Relaxed structures: PbSiO3

In PbSiO3, a fraction x of the Si atoms was replaced by Ge. Every composition used one cell of 10 atoms with 2 of these sites, and the atoms and the lattice relaxed.

PbSiO3 (Pm-3m), relaxed in r2SCAN (VASP):
{"group": "Pm-3m", "cell": {"a": 3.712}, "sites": [["O", "3c", 0, 0.5, 0.5], ["Pb", "1a", 0, 0, 0], ["Si", "1b", 0.5, 0.5, 0.5]]}

PbSiO3 (Pm-3m), relaxed in AM05 (VASP):
{"group": "Pm-3m", "cell": {"a": 3.694}, "sites": [["O", "3c", 0, 0.5, 0.5], ["Pb", "1a", 0, 0, 0], ["Si", "1b", 0.5, 0.5, 0.5]]}

PbSiO3 (Pm-3m), relaxed in vdW-DF3-opt2 (Quantum ESPRESSO):
{"group": "Pm-3m", "cell": {"a": 3.726}, "sites": [["O", "3c", 0, 0.5, 0.5], ["Pb", "1a", 0, 0, 0], ["Si", "1b", 0.5, 0.5, 0.5]]}

PbSiO3 (Pm-3m), relaxed in CAM-B3LYP (VASP):
{"group": "Pm-3m", "cell": {"a": 3.711}, "sites": [["O", "3c", 0, 0.5, 0.5], ["Pb", "1a", 0, 0, 0], ["Si", "1b", 0.5, 0.5, 0.5]]}

PbSiO3 (Pm-3m), relaxed in vdW-DF (SIESTA):
{"group": "Pm-3m", "cell": {"a": 3.802}, "sites": [["O", "3c", 0, 0.5, 0.5], ["Pb", "1a", 0, 0, 0], ["Si", "1b", 0.5, 0.5, 0.5]]}

Pb2SiGeO6 (Fm-3m), relaxed in PBEsol (Quantum ESPRESSO):
{"group": "Fm-3m", "cell": {"a": 7.542}, "sites": [["Ge", "4a", 0, 0, 0], ["O", "24e", 0, 0, 0.257], ["Pb", "8c", 0.25, 0.25, 0.25], ["Si", "4b", 0, 0, 0.5]]}

Pb2SiGeO6 (Fm-3m), relaxed in AM05 (VASP):
{"group": "Fm-3m", "cell": {"a": 7.533}, "sites": [["Ge", "4a", 0, 0, 0], ["O", "24e", 0, 0, 0.2575], ["Pb", "8c", 0.25, 0.25, 0.25], ["Si", "4b", 0, 0, 0.5]]}

Pb2SiGeO6 (Fm-3m), relaxed in vdW-DF3-opt2 (Quantum ESPRESSO):
{"group": "Fm-3m", "cell": {"a": 7.588}, "sites": [["Ge", "4a", 0, 0, 0], ["O", "24e", 0, 0, 0.2572], ["Pb", "8c", 0.25, 0.25, 0.25], ["Si", "4b", 0, 0, 0.5]]}

Pb2SiGeO6 (Fm-3m), relaxed in MS2 (VASP):
{"group": "Fm-3m", "cell": {"a": 7.538}, "sites": [["Ge", "4a", 0, 0, 0], ["O", "24e", 0, 0, 0.2568], ["Pb", "8c", 0.25, 0.25, 0.25], ["Si", "4b", 0, 0, 0.5]]}

Pb2SiGeO6 (Fm-3m), relaxed in CAM-B3LYP (VASP):
{"group": "Fm-3m", "cell": {"a": 7.548}, "sites": [["Ge", "4a", 0, 0, 0], ["O", "24e", 0, 0, 0.2566], ["Pb", "8c", 0.25, 0.25, 0.25], ["Si", "4b", 0, 0, 0.5]]}

Pb2SiGeO6 (Fm-3m), relaxed in HSE06 (VASP):
{"group": "Fm-3m", "cell": {"a": 7.531}, "sites": [["Ge", "4a", 0, 0, 0], ["O", "24e", 0, 0, 0.2566], ["Pb", "8c", 0.25, 0.25, 0.25], ["Si", "4b", 0, 0, 0.5]]}

Pb2SiGeO6 (Fm-3m), relaxed in vdW-DF (SIESTA):
{"group": "Fm-3m", "cell": {"a": 7.781}, "sites": [["Ge", "4a", 0, 0, 0], ["O", "24e", 0, 0, 0.2587], ["Pb", "8c", 0.25, 0.25, 0.25], ["Si", "4b", 0, 0, 0.5]]}

PbGeO3 (Pm-3m), relaxed in r2SCAN (VASP):
{"group": "Pm-3m", "cell": {"a": 3.845}, "sites": [["Ge", "1b", 0.5, 0.5, 0.5], ["O", "3c", 0, 0.5, 0.5], ["Pb", "1a", 0, 0, 0]]}

PbGeO3 (Pm-3m), relaxed in vdW-DF3-opt2 (Quantum ESPRESSO):
{"group": "Pm-3m", "cell": {"a": 3.867}, "sites": [["Ge", "1b", 0.5, 0.5, 0.5], ["O", "3c", 0, 0.5, 0.5], ["Pb", "1a", 0, 0, 0]]}

PbGeO3 (Pm-3m), relaxed in HSE06 (VASP):
{"group": "Pm-3m", "cell": {"a": 3.834}, "sites": [["Ge", "1b", 0.5, 0.5, 0.5], ["O", "3c", 0, 0.5, 0.5], ["Pb", "1a", 0, 0, 0]]}

PbGeO3 (Pm-3m), relaxed in vdW-DF (SIESTA):
{"group": "Pm-3m", "cell": {"a": 3.985}, "sites": [["Ge", "1b", 0.5, 0.5, 0.5], ["O", "3c", 0, 0.5, 0.5], ["Pb", "1a", 0, 0, 0]]}
